Relaxed structures: Y2InN

In Y2InN, every N atom was replaced by C, O or P. Each began in the structure of Y2InN, and the atoms and the lattice relaxed within its symmetry.

Y2InN (R-3m), relaxed in SG4 (VASP):
{"group": "R-3m", "cell": {"a": 3.484, "c": 23.434}, "sites": [["In", "3a", 0, 0, 0], ["N", "3b", 0, 0, 0.5], ["Y", "6c", 0, 0, 0.2231]]}

Y2InN (R-3m), relaxed in LAK (VASP):
{"group": "R-3m", "cell": {"a": 3.578, "c": 23.735}, "sites": [["In", "3a", 0, 0, 0], ["N", "3b", 0, 0, 0.5], ["Y", "6c", 0, 0, 0.2236]]}

Y2InC (R-3m), relaxed in PBEsol (our DFT code):
{"group": "R-3m", "cell": {"a": 3.565, "c": 24.052}, "sites": [["C", "3b", 0, 0, 0.5], ["In", "3a", 0, 0, 0], ["Y", "6c", 0, 0, 0.2225]]}

Y2InC (R-3m), relaxed in SG4 (VASP):
{"group": "R-3m", "cell": {"a": 3.561, "c": 24.127}, "sites": [["C", "3b", 0, 0, 0.5], ["In", "3a", 0, 0, 0], ["Y", "6c", 0, 0, 0.2223]]}

Y2InC (R-3m), relaxed in LAK (VASP):
{"group": "R-3m", "cell": {"a": 3.648, "c": 24.794}, "sites": [["C", "3b", 0, 0, 0.5], ["In", "3a", 0, 0, 0], ["Y", "6c", 0, 0, 0.2214]]}

Y2InO (R-3m), relaxed in PBEsol (our DFT code):
{"group": "R-3m", "cell": {"a": 3.497, "c": 22.691}, "sites": [["In", "3a", 0, 0, 0], ["O", "3b", 0, 0, 0.5], ["Y", "6c", 0, 0, 0.2237]]}

Y2InO (R-3m), relaxed in SG4 (VASP):
{"group": "R-3m", "cell": {"a": 3.496, "c": 22.752}, "sites": [["In", "3a", 0, 0, 0], ["O", "3b", 0, 0, 0.5], ["Y", "6c", 0, 0, 0.2237]]}

Y2InO (R-3m), relaxed in LAK (VASP):
{"group": "R-3m", "cell": {"a": 3.586, "c": 23.239}, "sites": [["In", "3a", 0, 0, 0], ["O", "3b", 0, 0, 0.5], ["Y", "6c", 0, 0, 0.2239]]}

Y2InP (R-3m), relaxed in SG4 (VASP):
{"group": "R-3m", "cell": {"a": 3.844, "c": 23.685}, "sites": [["In", "3a", 0, 0, 0], ["P", "3b", 0, 0, 0.5], ["Y", "6c", 0, 0, 0.2339]]}

Y2InP (R-3m), relaxed in LAK (VASP):
{"group": "R-3m", "cell": {"a": 3.953, "c": 24.233}, "sites": [["In", "3a", 0, 0, 0], ["P", "3b", 0, 0, 0.5], ["Y", "6c", 0, 0, 0.2334]]}
